Relaxed structures: NbVN2

In NbVN2, every Nb atom was replaced by Ti, Mo, Ta or W. Each began in the structure of NbVN2, and the atoms and the lattice relaxed within its symmetry.

NbVN2 (Pmm2), relaxed in r2SCAN (VASP):
{"group": "Pmm2", "cell": {"a": 2.769, "b": 2.86, "c": 4.922}, "sites": [["N", "1a", 0, 0, 0.6555], ["N", "1b", 0, 0.5, 0.1771], ["Nb", "1d", 0.5, 0.5, 0.8349], ["V", "1c", 0.5, 0, 0.3325]]}

NbVN2 (Pmm2), relaxed in SCAN (VASP):
{"group": "Pmm2", "cell": {"a": 2.777, "b": 2.869, "c": 4.934}, "sites": [["N", "1a", 0, 0, 0.6524], ["N", "1b", 0, 0.5, 0.1797], ["Nb", "1d", 0.5, 0.5, 0.8346], ["V", "1c", 0.5, 0, 0.3332]]}

TiVN2 (Pmm2), relaxed in PBEsol (VASP):
{"group": "Pmm2", "cell": {"a": 2.647, "b": 2.793, "c": 4.837}, "sites": [["N", "1a", 0, 0, 0.659], ["N", "1b", 0, 0.5, 0.1733], ["Ti", "1d", 0.5, 0.5, 0.8307], ["V", "1c", 0.5, 0, 0.337]]}

TiVN2 (Pmm2), relaxed in SCAN (VASP):
{"group": "Pmm2", "cell": {"a": 2.662, "b": 2.808, "c": 4.873}, "sites": [["N", "1a", 0, 0, 0.66], ["N", "1b", 0, 0.5, 0.1725], ["Ti", "1d", 0.5, 0.5, 0.8299], ["V", "1c", 0.5, 0, 0.3376]]}

MoVN2 (Pmm2), relaxed in SCAN (VASP):
{"group": "Pmm2", "cell": {"a": 2.734, "b": 2.805, "c": 4.845}, "sites": [["Mo", "1d", 0.5, 0.5, 0.8359], ["N", "1a", 0, 0, 0.6577], ["N", "1b", 0, 0.5, 0.1755], ["V", "1c", 0.5, 0, 0.331]]}

TaVN2 (Pmm2), relaxed in r2SCAN (VASP):
{"group": "Pmm2", "cell": {"a": 2.781, "b": 2.862, "c": 4.908}, "sites": [["N", "1a", 0, 0, 0.6596], ["N", "1b", 0, 0.5, 0.1737], ["Ta", "1d", 0.5, 0.5, 0.8357], ["V", "1c", 0.5, 0, 0.331]]}

TaVN2 (Pmm2), relaxed in PBEsol (VASP):
{"group": "Pmm2", "cell": {"a": 2.765, "b": 2.843, "c": 4.88}, "sites": [["N", "1a", 0, 0, 0.6574], ["N", "1b", 0, 0.5, 0.1754], ["Ta", "1d", 0.5, 0.5, 0.8355], ["V", "1c", 0.5, 0, 0.3318]]}

TaVN2 (Pmm2), relaxed in SCAN (VASP):
{"group": "Pmm2", "cell": {"a": 2.773, "b": 2.851, "c": 4.89}, "sites": [["N", "1a", 0, 0, 0.6599], ["N", "1b", 0, 0.5, 0.1737], ["Ta", "1d", 0.5, 0.5, 0.8358], ["V", "1c", 0.5, 0, 0.3306]]}

WVN2 (Pmm2), relaxed in SCAN (VASP):
{"group": "Pmm2", "cell": {"a": 2.75, "b": 2.803, "c": 4.836}, "sites": [["N", "1a", 0, 0, 0.6607], ["N", "1b", 0, 0.5, 0.1716], ["V", "1c", 0.5, 0, 0.3296], ["W", "1d", 0.5, 0.5, 0.8382]]}

MoVN2 (Pmm2), held on the lattice of NbVN2, relaxed in r2SCAN (VASP):
{"group": "Pmm2", "cell": {"a": 2.769, "b": 2.86, "c": 4.923}, "sites": [["Mo", "1d", 0.5, 0.5, 0.8358], ["N", "1a", 0, 0, 0.6584], ["N", "1b", 0, 0.5, 0.1743], ["V", "1c", 0.5, 0, 0.3315]]}

MoVN2 (Pmm2), held on the lattice of NbVN2, relaxed in PBEsol (VASP):
{"group": "Pmm2", "cell": {"a": 2.75, "b": 2.838, "c": 4.893}, "sites": [["Mo", "1d", 0.5, 0.5, 0.8356], ["N", "1a", 0, 0, 0.6582], ["N", "1b", 0, 0.5, 0.1745], ["V", "1c", 0.5, 0, 0.3316]]}

MoVN2 (Pmm2), held on the lattice of NbVN2, relaxed in SCAN (VASP):
{"group": "Pmm2", "cell": {"a": 2.777, "b": 2.869, "c": 4.934}, "sites": [["Mo", "1d", 0.5, 0.5, 0.836], ["N", "1a", 0, 0, 0.6593], ["N", "1b", 0, 0.5, 0.1737], ["V", "1c", 0.5, 0, 0.331]]}
